Relaxed structures: In

The outermost plane of In on both faces of a (001) film of In was replaced by Ti, Fe or Ag. The film has 5 atoms in its cell. They relaxed, at the in-plane lattice that an earlier step gave it.

A (001) film of In, about 12 Å thick, relaxed in PBE (VASP):
5
Lattice="3.3862 0 0 0 3.3862 0 0 0 22.5909" pbc="T T F"
In 1.693 1.693 6.519
In 0 0 8.893
In 1.693 1.693 11.295
In 0 0 13.697
In 1.693 1.693 16.072

A (001) film of In, about 12 Å thick, with Ti for the outermost In, spin-polarized, relaxed in PBE (VASP):
5
Lattice="3.3862 0 0 0 3.3862 0 0 0 22.5544" pbc="T T F"
Ti 1.693 1.693 7.126
In 0 0 8.775
In 1.693 1.693 11.277
In 0 0 13.779
Ti 1.693 1.693 15.428

A (001) film of In, about 12 Å thick, with Fe for the outermost In, spin-polarized, relaxed in PBE (VASP):
5
Lattice="3.3862 0 0 0 3.3862 0 0 0 22.5544" pbc="T T F"
In 0 0 7.737
Fe 1.693 1.693 8.704
In 1.693 1.693 11.277
Fe 1.693 1.693 13.85
In 0 0 14.817

A (001) film of In, about 12 Å thick, with Ag for the outermost In, relaxed in PBE (VASP):
5
Lattice="3.3862 0 0 0 3.3862 0 0 0 22.5544" pbc="T T F"
Ag 1.693 1.693 7.111
In 0 0 8.818
In 1.693 1.693 11.277
In 0 0 13.736
Ag 1.693 1.693 15.443
